Computed properties of NbV4Fe5 (P4/mmm)

The starting structure is a calculated one from the Alexandria database (agm006054262).

Structure relaxed by PBEsol in our DFT code. Also run on that structure: OFR2 (VASP) and MS1 (VASP). Relaxed separately: the machine-learned potential PET-OMat-S.

Computing times, on virtual CPUs of a shared AMD EPYC server
Method | k-points | One run
PBEsol (our DFT code) | 11×11×2 | 75 s on 1 CPU
r2SCAN (our DFT code) | 11×11×2 | 73 s on 1 CPU
OFR2 (VASP) | 11×11×2 | not given
MS1 (VASP) | 11×11×2 | not given
PET-OMat-S | n/a | under 1 s on 1 CPU
PBEsol+DMFT (w2dynamics) | 12×12×2 | not given
One run is the wall time to compute the 10-atom cell from scratch, at fixed geometry with those k-points, plus any analysis of its bands, orbitals and charges, which differs between methods. DMFT's k-points and times are for primitive cells, which can have fewer atoms, and one run covers its bands and all the iterations of its loop.

OFR2 is an orbital-free form of r2SCAN, made for metals, which takes the density's Laplacian in place of the kinetic energy density. MS1 is a meta-GGA “made simple”, with one fitted parameter. The density of states is a broadened average over interpolated bands, and can be 20% or more from the value at the Fermi level itself. Bulk NbV4Fe5 was computed with parallel spins. At its relaxed geometry under PBEsol, one antiparallel start ends within 15 meV per magnetic atom, so the true order is left open.

Property | PBEsol | PET-OMat-S | OFR2 | MS1
Formation energy (eV/atom) | −0.178 | −0.130 | n/a | n/a
Spin moment per atom (μB) | 0.15 | n/a | 0.17 | 0.24
Volume per atom (Å³) | 11.83 | 12.35 | n/a | n/a
Bulk modulus (GPa) | 244 | 206 | n/a | n/a
Density of states at E_F (states/eV per atom) | 1.03 | n/a | 0.90 | 0.82
Shear modulus (GPa) | 82 | 75 | n/a | n/a

It has no band gap in PBEsol, and the states at the Fermi level are mainly Fe d and V d. The hybrid HSE06 in our DFT code has no result, as its electronic state failed the program's own checks. The hybrid HSE12s in our DFT code has no result, as its electronic state failed the program's own checks. Dynamical mean-field theory (PBEsol+DMFT in w2dynamics; U = 6.6 eV and J = 0.82 eV on Fe d; U = 3 eV and J = 0.48 eV on Nb d; U = 4.9 eV and J = 0.64 eV on V d) describes the paramagnet at 600 K. Such results depend on U and J. The paramagnet is a Fermi liquid. It has a mass enhancement of 1.7 and no large unscreened d moment.

At 0 K, PBEsol finds no imaginary vibration at the zone centre.

data_NbV4Fe5
_symmetry_space_group_name_H-M 'P4/mmm'
_symmetry_Int_Tables_number 123
_cell_length_a 2.803
_cell_length_b 2.803
_cell_length_c 15.062
_cell_angle_alpha 90
_cell_angle_beta 90
_cell_angle_gamma 90
loop_
_atom_site_label
_atom_site_fract_x
_atom_site_fract_y
_atom_site_fract_z
V1 0 0 0.2103
V2 0 0 0.4043
Fe1 0.5 0.5 0.5
Fe2 0.5 0.5 0.1274
Fe3 0.5 0.5 0.3089
Nb1 0 0 0